Pb3SnSeTe2S (C2)

This crystal was built from Pb3SnSeTe3 (Pmm2; itself made from PbTe by substitution) by replacing 33.3% of the Te by S in an ordered pattern, then rearranging the S and Te atoms into a pattern of space group C2.

Structure relaxed by HSE06 in the program VASP. Relaxed separately: r2SCAN (VASP).

Computing times, on virtual CPUs of a shared Intel Xeon server
Method | k-points | One run
HSE06 (VASP) | 2×2×2 | 7.4 min on 16 CPUs
r2SCAN (VASP) | 4×4×4 | 4.8 min on 12 CPUs
r2SCAN50 (VASP) | 2×2×2 | 6.7 min on 16 CPUs
One run is the wall time to compute the 16-atom cell from scratch, at fixed geometry with those k-points, plus any analysis of its bands, orbitals and charges, which differs between methods. Semilocal runs correct the energies, forces and stresses of HSE06 (VASP) for a coarse k-mesh, and a single run's time leaves them out.

Spin-orbit coupling is left out of the properties listed below, though the crystal holds Pb and Te. The formation energy's elemental references include the S8 molecule. The HSE06 k-mesh is coarse, which can put its gap about 0.05 eV off.

Band gap (eV): HSE06 gives 0.65, r2SCAN gives 0.51
Formation energy (eV/atom): HSE06 gives −0.443, r2SCAN gives −0.497
Volume per atom (Å³): HSE06 gives 31.31, r2SCAN gives 31.48
Harmonic-mean electron mass (m_e): r2SCAN gives 0.186

r2SCAN50 typically makes a semiconductor's gap 2.2 eV too wide. The hybrid r2SCAN50 in the program VASP disagrees on the band gap, giving 2.36 eV. HLE16 in the program VASP disagrees on the band gap, giving 1.15 eV.

At 0 K, the machine-learned potential PET-OMat-S finds it unstable, with imaginary vibration at the zone centre (down to 64i cm⁻¹). In HSE06 another ordering, of space group Fmm2, lies 3 meV/atom lower.

data_Pb3SnSeTe2S
_symmetry_space_group_name_H-M 'C2'
_symmetry_Int_Tables_number 5
_cell_length_a 8.804
_cell_length_b 18.151
_cell_length_c 7.659
_cell_angle_alpha 90
_cell_angle_beta 125.06
_cell_angle_gamma 90
loop_
_atom_site_label
_atom_site_fract_x
_atom_site_fract_y
_atom_site_fract_z
Se1 0 0.127 0.5
Se2 0 0.6288 0.5
Sn1 0.242 0.4934 0.5155
S1 0 0.0035 0
Te1 0 0.5035 0
Te2 0 0.7476 0
Te3 0 0.2607 0
S2 0 0.3971 0.5
Te4 0 0.8819 0.5
Pb1 0.254 0.2353 0.5011
Pb2 0.2484 0.879 0.0196
Pb3 0.2725 0.6173 0.013